Relaxed structures: Mg6Sn5Bi

In Mg6Sn5Bi, one Sn atom in 10 (site 3 of 3) was replaced by Zn, Ge or Sb. All runs used one cell of 24 atoms, in which the atoms and the lattice relaxed.

Mg6Sn5Bi (C2/m), relaxed in r2SCAN (our DFT code):
{"group": "C2/m", "cell": {"a": 9.644, "b": 14.623, "c": 4.652, "beta": 118.46}, "sites": [["Bi", "2b", 0, 0.5, 0], ["Mg", "4i", 0.2448, 0, 0.245], ["Mg", "8j", 0.2496, 0.1679, 0.75], ["Sn", "2c", 0, 0, 0.5], ["Sn", "4g", 0, 0.1652, 0], ["Sn", "4h", 0, 0.3263, 0.5]]}

Mg6Sn5Bi (C2/m), relaxed in r2SCAN+SOC (our DFT code):
{"group": "C2/m", "cell": {"a": 9.641, "b": 14.603, "c": 4.678, "beta": 118.81}, "sites": [["Bi", "2b", 0, 0.5, 0], ["Mg", "4i", 0.2441, 0, 0.2442], ["Mg", "8j", 0.2494, 0.1679, 0.7498], ["Sn", "2c", 0, 0, 0.5], ["Sn", "4g", 0, 0.1661, 0], ["Sn", "4h", 0, 0.3262, 0.5]]}

Mg6Sn5Bi (C2/m), relaxed in HSE12 (our DFT code):
{"group": "C2/m", "cell": {"a": 9.66, "b": 14.617, "c": 4.642, "beta": 118.23}, "sites": [["Bi", "2b", 0, 0.5, 0], ["Mg", "4i", 0.2461, 0, 0.2464], ["Mg", "8j", 0.2498, 0.3324, 0.2492], ["Sn", "2c", 0, 0, 0.5], ["Sn", "4g", 0, 0.1644, 0], ["Sn", "4h", 0, 0.3255, 0.5]]}

Mg6Sn5Bi (C2/m), relaxed in HSE06 (our DFT code):
{"group": "C2/m", "cell": {"a": 9.673, "b": 14.6, "c": 4.661, "beta": 118.31}, "sites": [["Bi", "2b", 0, 0.5, 0], ["Mg", "4i", 0.2456, 0, 0.246], ["Mg", "8j", 0.2499, 0.1677, 0.7504], ["Sn", "2c", 0, 0, 0.5], ["Sn", "4g", 0, 0.165, 0], ["Sn", "4h", 0, 0.3263, 0.5]]}

Mg6Sn5Bi (C2/m), relaxed in LDA (CP2K):
{"group": "C2/m", "cell": {"a": 9.589, "b": 14.588, "c": 4.576, "beta": 117.96}, "sites": [["Bi", "2b", 0, 0.5, 0], ["Mg", "4i", 0.2423, 0, 0.2425], ["Mg", "8j", 0.2497, 0.167, 0.7507], ["Sn", "2c", 0, 0, 0.5], ["Sn", "4g", 0, 0.1654, 0], ["Sn", "4h", 0, 0.3257, 0.5]]}

Zn substituting for Sn (site 3 of 3) in Mg6Sn5Bi (C2/m), 1 in 10, relaxed in r2SCAN (our DFT code):
24
Lattice="-2.3476 -4.2632 -7.0844 2.3476 4.2632 -7.0844 9.3577 0.0186 0" pbc="T T T"
Sn 2.339 0.005 -14.14
Sn 7.018 0.014 -14.105
Sn 0.066 -0.006 -11.753
Sn 4.612 0.015 -11.753
Zn 2.339 0.005 -9.568
Mg 0.067 -2.132 -9.472
Mg 4.608 -2.096 -9.464
Sn 7.018 0.014 -9.524
Mg 4.612 2.141 -9.472
Mg 9.428 2.124 -9.464
Bi 0.124 -0.014 -7.193
Bi 4.555 0.023 -7.193
Mg 2.334 -2.19 -7.108
Mg 7.015 -2.105 -7.07
Mg 7.022 2.133 -7.07
Mg 2.344 2.199 -7.108
Mg 4.676 -2.136 -4.706
Sn 2.339 0.005 -4.674
Mg 9.361 2.164 -4.706
Mg -0.006 -2.161 -4.648
Sn 7.018 0.014 -4.639
Mg 4.685 2.17 -4.648
Sn 4.702 -0.021 -2.357
Sn 9.335 0.049 -2.357

Zn substituting for Sn (site 3 of 3) in Mg6Sn5Bi (C2/m), 1 in 10, relaxed in PBEsol (our DFT code):
24
Lattice="-2.3851 -4.2347 -6.9634 2.3851 4.2347 -6.9634 9.4897 0.0282 0" pbc="T T T"
Sn 2.372 0.007 -13.92
Sn 7.117 0.021 -13.902
Sn 0.048 -0.01 -11.576
Sn 4.697 0.024 -11.576
Zn 2.372 0.007 -9.354
Mg 0.061 -2.106 -9.311
Mg 4.672 -2.064 -9.303
Sn 7.117 0.021 -9.338
Mg 4.684 2.12 -9.311
Mg 9.563 2.106 -9.303
Mg 2.366 -2.146 -7.008
Mg 7.11 -2.097 -6.953
Bi 0.093 -0.019 -7.023
Bi 4.651 0.033 -7.023
Mg 7.124 2.139 -6.953
Mg 2.379 2.16 -7.008
Mg -0.008 -2.177 -4.555
Mg 4.739 -2.121 -4.628
Sn 2.372 0.007 -4.6
Sn 7.117 0.021 -4.571
Mg 4.753 2.191 -4.555
Mg 9.496 2.164 -4.628
Sn 4.763 -0.018 -2.325
Sn 9.471 0.06 -2.325

Zn substituting for Sn (site 3 of 3) in Mg6Sn5Bi (C2/m), 1 in 10, relaxed in r2SCAN+SOC (our DFT code):
24
Lattice="-2.3387 -4.2637 -7.111 2.3387 4.2637 -7.111 9.3283 0.0154 0" pbc="T T T"
Sn 2.332 0.004 -14.185
Sn 6.996 0.012 -14.154
Sn 0.068 -0.004 -11.782
Sn 4.596 0.012 -11.782
Zn 2.332 0.004 -9.632
Sn 6.996 0.012 -9.567
Mg 0.069 -2.137 -9.507
Mg 4.594 -2.105 -9.502
Mg 4.595 2.145 -9.507
Mg 9.398 2.128 -9.502
Bi 0.133 -0.011 -7.235
Bi 4.531 0.019 -7.235
Mg 2.327 -2.203 -7.124
Mg 6.995 -2.111 -7.094
Mg 6.998 2.134 -7.094
Mg 2.337 2.21 -7.124
Mg -0.005 -2.154 -4.665
Mg 4.663 -2.139 -4.722
Sn 2.332 0.004 -4.687
Sn 6.996 0.012 -4.664
Mg 4.669 2.162 -4.665
Mg 9.33 2.162 -4.722
Sn 4.687 -0.024 -2.367
Sn 9.305 0.048 -2.367

Zn substituting for Sn (site 3 of 3) in Mg6Sn5Bi (C2/m), 1 in 10, relaxed in HSE12 (our DFT code):
24
Lattice="-2.3426 -4.2874 -7.1022 2.3426 4.2874 -7.1022 9.3214 0.0278 0" pbc="T T T"
Sn 2.33 0.007 -14.158
Sn 6.991 0.021 -14.097
Sn 0.067 -0.003 -11.776
Sn 4.594 0.017 -11.776
Zn 2.33 0.007 -9.58
Sn 6.991 0.021 -9.561
Mg 0.046 -2.162 -9.495
Mg 4.607 -2.117 -9.486
Mg 4.615 2.176 -9.495
Mg 9.375 2.159 -9.486
Bi 0.124 -0.013 -7.24
Bi 4.537 0.027 -7.24
Mg 2.324 -2.202 -7.115
Mg 6.986 -2.103 -7.088
Mg 6.996 2.145 -7.088
Mg 2.337 2.216 -7.115
Mg -0.008 -2.161 -4.67
Mg 4.655 -2.127 -4.719
Sn 2.33 0.007 -4.701
Sn 6.991 0.021 -4.654
Mg 4.668 2.174 -4.67
Mg 9.327 2.168 -4.719
Sn 4.689 -0.003 -2.363
Sn 9.293 0.044 -2.363

Zn substituting for Sn (site 3 of 3) in Mg6Sn5Bi (C2/m), 1 in 10, relaxed in HSE06 (our DFT code):
24
Lattice="-2.3564 -4.2887 -7.0888 2.3564 4.2887 -7.0888 9.3686 0.0321 0" pbc="T T T"
Sn 2.342 0.008 -14.142
Sn 7.026 0.024 -14.087
Sn 0.064 -0.005 -11.759
Sn 4.62 0.021 -11.759
Zn 2.342 0.008 -9.557
Mg 0.047 -2.155 -9.477
Mg 4.626 -2.113 -9.469
Sn 7.026 0.024 -9.532
Mg 4.637 2.171 -9.477
Mg 9.427 2.161 -9.469
Bi 0.12 -0.013 -7.21
Bi 4.564 0.029 -7.21
Mg 2.334 -2.196 -7.106
Mg 7.02 -2.105 -7.076
Mg 2.35 2.213 -7.106
Mg 7.032 2.153 -7.076
Mg -0.009 -2.166 -4.659
Mg 4.678 -2.129 -4.709
Sn 2.342 0.008 -4.688
Sn 7.026 0.024 -4.651
Mg 4.694 2.182 -4.659
Mg 9.375 2.177 -4.709
Sn 4.71 -0.002 -2.36
Sn 9.343 0.05 -2.36

Ge substituting for Sn (site 3 of 3) in Mg6Sn5Bi (C2/m), 1 in 10, relaxed in r2SCAN (our DFT code):
24
Lattice="-2.3137 -4.2176 -7.3094 2.3137 4.2176 -7.3094 9.2217 0.0181 0" pbc="T T T"
Sn 0.024 -0.004 -12.232
Sn 4.587 0.013 -12.232
Ge 2.305 0.005 -9.988
Mg 0.098 -2.023 -9.762
Mg 4.509 -2.007 -9.761
Sn 6.916 0.014 -9.85
Mg 4.513 2.032 -9.762
Mg 9.324 2.034 -9.761
Mg 2.301 -2.121 -7.317
Mg 6.914 -2.101 -7.31
Bi 0.034 0.001 -7.312
Bi 4.577 0.008 -7.312
Mg 2.31 2.13 -7.317
Mg 6.918 2.128 -7.31
Mg -0.007 -2.133 -4.826
Mg 4.61 -2.109 -4.845
Mg 4.617 2.142 -4.826
Mg 9.222 2.137 -4.845
Sn 2.305 0.005 -4.711
Sn 6.916 0.014 -4.713
Sn 4.621 -0.038 -2.391
Sn 9.211 0.065 -2.391
Sn 2.305 0.005 -0.017
Sn 6.916 0.014 -0.016

Ge substituting for Sn (site 3 of 3) in Mg6Sn5Bi (C2/m), 1 in 10, relaxed in PBEsol (our DFT code):
24
Lattice="-2.3332 -4.2132 -7.1976 2.3332 4.2132 -7.1976 9.268 0.0353 0" pbc="T T T"
Sn 0.025 -0.009 -12.006
Sn 4.609 0.027 -12.006
Ge 2.317 0.009 -9.733
Sn 6.951 0.026 -9.658
Mg 0.075 -2.051 -9.615
Mg 4.548 -2.022 -9.616
Mg 4.559 2.069 -9.615
Mg 9.354 2.075 -9.616
Mg 2.311 -2.122 -7.228
Mg 6.948 -2.102 -7.192
Bi 0.037 -0.005 -7.202
Bi 4.597 0.023 -7.202
Mg 2.323 2.14 -7.228
Mg 6.954 2.155 -7.192
Mg 4.628 -2.112 -4.779
Mg 9.274 2.165 -4.779
Mg -0.01 -2.146 -4.736
Sn 2.317 0.009 -4.701
Sn 6.951 0.026 -4.702
Mg 4.644 2.163 -4.736
Sn 4.643 -0.03 -2.39
Sn 9.259 0.083 -2.39
Sn 2.317 0.009 -0.008
Sn 6.951 0.026 -0.019

Ge substituting for Sn (site 3 of 3) in Mg6Sn5Bi (C2/m), 1 in 10, relaxed in r2SCAN+SOC (our DFT code):
24
Lattice="-2.2949 -4.1939 -7.394 2.2949 4.1939 -7.394 9.1729 0.0038 0" pbc="T T T"
Sn 0.024 -0.002 -12.383
Sn 4.563 0.004 -12.383
Ge 2.293 0.001 -10.182
Sn 6.88 0.003 -9.993
Mg 0.115 -1.998 -9.875
Mg 4.474 -1.99 -9.873
Mg 4.472 2 -9.875
Mg 9.286 1.996 -9.873
Mg 2.291 -2.121 -7.383
Mg 6.878 -2.092 -7.394
Bi 0.039 0.002 -7.407
Bi 4.548 0 -7.407
Mg 2.295 2.123 -7.383
Mg 6.882 2.098 -7.394
Mg -0.004 -2.102 -4.889
Mg 4.592 -2.095 -4.897
Mg 4.59 2.104 -4.889
Mg 9.168 2.101 -4.897
Sn 2.293 0.001 -4.733
Sn 6.88 0.003 -4.727
Sn 4.595 -0.052 -2.403
Sn 9.164 0.058 -2.403
Sn 2.293 0.001 -0.015
Sn 6.88 0.003 -0.01

Ge substituting for Sn (site 3 of 3) in Mg6Sn5Bi (C2/m), 1 in 10, relaxed in HSE12 (our DFT code):
24
Lattice="-2.3215 -4.2414 -7.2819 2.3215 4.2414 -7.2819 9.2254 0.0334 0" pbc="T T T"
Sn 0.029 -0.007 -12.187
Sn 4.584 0.023 -12.187
Ge 2.306 0.008 -9.958
Sn 6.919 0.025 -9.82
Mg 0.088 -2.042 -9.722
Mg 4.515 -2.014 -9.723
Mg 4.525 2.059 -9.722
Mg 9.323 2.064 -9.723
Mg 2.299 -2.12 -7.292
Mg 6.916 -2.094 -7.278
Bi 0.033 0.001 -7.289
Bi 4.579 0.016 -7.289
Mg 2.314 2.137 -7.292
Mg 6.922 2.144 -7.278
Mg -0.009 -2.133 -4.808
Mg 4.609 -2.112 -4.833
Mg 4.622 2.15 -4.808
Mg 9.23 2.162 -4.833
Sn 2.306 0.008 -4.695
Sn 6.919 0.025 -4.691
Sn 4.623 -0.033 -2.374
Sn 9.215 0.083 -2.374
Sn 2.306 0.008 -0.006
Sn 6.919 0.025 -0.019

Ge substituting for Sn (site 3 of 3) in Mg6Sn5Bi (C2/m), 1 in 10, relaxed in HSE06 (our DFT code):
24
Lattice="-2.3313 -4.2439 -7.2737 2.3313 4.2439 -7.2737 9.2613 0.035 0" pbc="T T T"
Sn 0.029 -0.007 -12.162
Sn 4.602 0.024 -12.162
Ge 2.315 0.009 -9.91
Sn 6.946 0.026 -9.796
Mg 0.086 -2.048 -9.712
Mg 4.535 -2.02 -9.713
Mg 4.545 2.065 -9.712
Mg 9.357 2.073 -9.713
Mg 2.309 -2.124 -7.289
Mg 6.942 -2.099 -7.27
Bi 0.035 -0.001 -7.281
Bi 4.596 0.019 -7.281
Mg 2.322 2.141 -7.289
Mg 6.95 2.152 -7.27
Mg -0.01 -2.143 -4.799
Mg 4.626 -2.115 -4.827
Mg 4.641 2.161 -4.799
Mg 9.266 2.168 -4.827
Sn 2.315 0.009 -4.705
Sn 6.946 0.026 -4.706
Sn 4.641 -0.03 -2.384
Sn 9.251 0.082 -2.384
Sn 2.315 0.009 -0.012
Sn 6.946 0.026 -0.016

Sb substituting for Sn (site 3 of 3) in Mg6Sn5Bi (C2/m), 1 in 10, relaxed in r2SCAN (our DFT code):
24
Lattice="-2.3043 -4.2104 -7.4492 2.3043 4.2104 -7.4492 9.2275 -0.0058 0" pbc="T T T"
Sn 4.682 0.009 -12.628
Sn 9.159 -0.018 -12.628
Sb 2.307 -0.001 -10.138
Sn 6.921 -0.004 -10.088
Mg 0.006 -2.024 -9.933
Mg 4.611 -2.035 -9.926
Mg 4.607 2.021 -9.933
Mg 9.23 2.026 -9.926
Mg 2.315 -2.069 -7.477
Mg 6.916 -2.128 -7.51
Mg 2.298 2.066 -7.477
Mg 6.926 2.119 -7.51
Bi 4.652 0.011 -7.299
Bi 9.189 -0.02 -7.299
Mg -0.005 -2.16 -4.96
Mg 4.618 2.157 -4.96
Mg 4.623 -2.085 -4.916
Mg 9.218 2.077 -4.916
Sn 2.307 -0.001 -4.707
Sn 6.921 -0.004 -4.701
Sn 0.019 -0.023 -2.422
Sn 4.595 0.02 -2.422
Sn 2.307 -0.001 -0.053
Sn 6.921 -0.004 -0.054

Sb substituting for Sn (site 3 of 3) in Mg6Sn5Bi (C2/m), 1 in 10, relaxed in PBEsol (our DFT code):
24
Lattice="-2.319 -4.2114 -7.3256 2.319 4.2114 -7.3256 9.2566 0.0106 0" pbc="T T T"
Sn 4.665 0.013 -12.288
Sn 9.22 0.003 -12.288
Sb 2.314 0.003 -9.866
Mg 0 -2.087 -9.782
Mg 4.626 -2.085 -9.779
Sn 6.942 0.008 -9.848
Mg 4.628 2.093 -9.782
Mg 9.258 2.101 -9.779
Mg 2.317 -2.118 -7.337
Mg 6.937 -2.15 -7.348
Bi 4.657 0.015 -7.266
Bi 9.228 0 -7.266
Mg 2.311 2.123 -7.337
Mg 6.948 2.166 -7.348
Mg -0.005 -2.144 -4.863
Mg 4.63 -2.095 -4.851
Mg 4.633 2.149 -4.863
Mg 9.255 2.111 -4.851
Sn 2.314 0.003 -4.771
Sn 6.942 0.008 -4.772
Sn 0.008 -0.012 -2.428
Sn 4.62 0.017 -2.428
Sn 2.314 0.003 -0.01
Sn 6.942 0.008 -0.012

Sb substituting for Sn (site 3 of 3) in Mg6Sn5Bi (C2/m), 1 in 10, relaxed in HSE12 (our DFT code):
24
Lattice="-2.2923 -4.2256 -7.4701 2.2923 4.2256 -7.4701 9.1778 -0.0048 0" pbc="T T T"
Sn 4.663 0.014 -12.7
Sn 9.103 -0.022 -12.7
Sb 2.294 -0.001 -10.201
Sn 6.883 -0.004 -10.143
Mg 0.012 -2.016 -9.953
Mg 4.577 2.013 -9.953
Mg 4.581 -2.031 -9.946
Mg 9.185 2.023 -9.946
Mg 2.305 -2.053 -7.503
Mg 6.876 -2.124 -7.532
Mg 2.283 2.051 -7.503
Mg 6.891 2.117 -7.532
Bi 4.632 0.015 -7.299
Bi 9.135 -0.022 -7.299
Mg -0.006 -2.167 -4.977
Mg 4.594 2.165 -4.977
Mg 4.6 -2.084 -4.932
Mg 9.167 2.077 -4.932
Sn 2.294 -0.001 -4.679
Sn 6.883 -0.004 -4.68
Sn 0.024 -0.025 -2.406
Sn 4.565 0.023 -2.406
Sn 2.294 -0.001 -0.067
Sn 6.883 -0.004 -0.076

Sb substituting for Sn (site 3 of 3) in Mg6Sn5Bi (C2/m), 1 in 10, relaxed in HSE06 (our DFT code):
24
Lattice="-2.3111 -4.2347 -7.4321 2.3111 4.2347 -7.4321 9.2329 0.0061 0" pbc="T T T"
Sn 4.675 0.018 -12.57
Sn 9.174 -0.009 -12.57
Sb 2.308 0.002 -10.1
Sn 6.925 0.005 -10.054
Mg 4.61 -2.056 -9.905
Mg 0.008 -2.049 -9.911
Mg 4.608 2.052 -9.911
Mg 9.239 2.065 -9.905
Mg 2.316 -2.081 -7.456
Mg 6.917 -2.135 -7.477
Mg 2.301 2.084 -7.456
Mg 6.932 2.145 -7.477
Bi 4.655 0.018 -7.31
Bi 9.194 -0.009 -7.31
Mg -0.007 -2.163 -4.945
Mg 4.623 -2.091 -4.914
Mg 9.227 2.1 -4.914
Mg 4.623 2.167 -4.945
Sn 2.308 0.002 -4.727
Sn 6.925 0.005 -4.73
Sn 0.017 -0.018 -2.417
Sn 4.6 0.022 -2.417
Sn 2.308 0.002 -0.043
Sn 6.925 0.005 -0.044
